Y2TaNbO8 (P2/c)

This crystal was built from YNbO4 (I41/a) by making a 2 + 2 superlattice of Nb and Ta (001) planes.

Method
r2SCAN: meta-GGA DFT (VASP), gave the structure
HSE06: hybrid DFT (VASP), at the r2SCAN geometry
PBEsol: plane-wave DFT (VASP), relaxed for itself

Computing times, on virtual CPUs of a shared Intel Xeon server
Method | k-points | One run
r2SCAN (VASP) | 4×4×2 | 3.4 min on 6 CPUs
PBEsol (VASP) | 4×4×2 | 2.3 min on 4 CPUs
HSE06 (VASP) | 2×2×1 | 10 min on 6 CPUs
One run is the wall time to compute the 24-atom cell from scratch, at fixed geometry with those k-points, plus any analysis of its bands, orbitals and charges, which differs between methods.

Optical values are for the mean permittivity over polarisations, from direct transitions, broadened by 0.1 eV or more, and lack excitons, local fields and phonons. They have a k-mesh of their own (6×6×4), which can leave them a few per cent off. For HSE06 they come from the transitions of r2SCAN, all moved by the difference between the direct gaps, which can jump by a few tenths of an eV where that gap changes its k-point or its bands. The onset of absorption is not the band gap. In tests on known crystals, it was typically 23% too low in PBEsol and 8% too low in r2SCAN, but 9% too high with the hybrid HSE06. In tests on transparent crystals, the index at 589 nm was typically 11% too high in PBEsol and 6% too high in r2SCAN, and 3 or 4% off with the hybrid HSE06. A review of the runs doubts the band gap, onset of strong absorption (10 per μm) and formation energy from PBEsol (VASP), as the cell's symmetry or starting geometry may have kept it from a lower structure.

Structure
data_Y2TaNbO8
_symmetry_space_group_name_H-M 'P2/c'
_symmetry_Int_Tables_number 13
_cell_length_a 5.315
_cell_length_b 10.979
_cell_length_c 5.077
_cell_angle_alpha 90
_cell_angle_beta 94.86
_cell_angle_gamma 90
loop_
_atom_site_label
_atom_site_fract_x
_atom_site_fract_y
_atom_site_fract_z
O1 0.2439 0.5315 0.0324
O2 0.2544 0.0321 0.9588
O3 0.1592 0.7103 0.4966
O4 0.3415 0.21 0.5011
Y1 0.5 0.3693 0.25
Y2 0 0.1294 0.25
Ta1 0 0.6034 0.25
Nb1 0.5 0.1056 0.75

Properties
Property | Method and value
Band gap (eV) | r2SCAN gives 4.18, HSE06 gives 5.31, PBEsol gives 3.84
Formation energy (eV/atom) | r2SCAN gives −3.561, PBEsol gives −3.324
Volume per atom (Å³) | r2SCAN gives 12.30, PBEsol gives 12.11
Onset of strong absorption (10 per μm), in eV | r2SCAN gives 4.69, HSE06 gives 5.74, PBEsol gives 4.38
Reflectance at 589 nm (%) | r2SCAN gives 14.1, HSE06 gives 12.5, PBEsol gives 16.3
Refractive index at 589 nm | r2SCAN gives 2.21, HSE06 gives 2.09, PBEsol gives 2.35

In r2SCAN the gap is indirect; the valence edge is mainly O p; the conduction edge is mainly Nb d.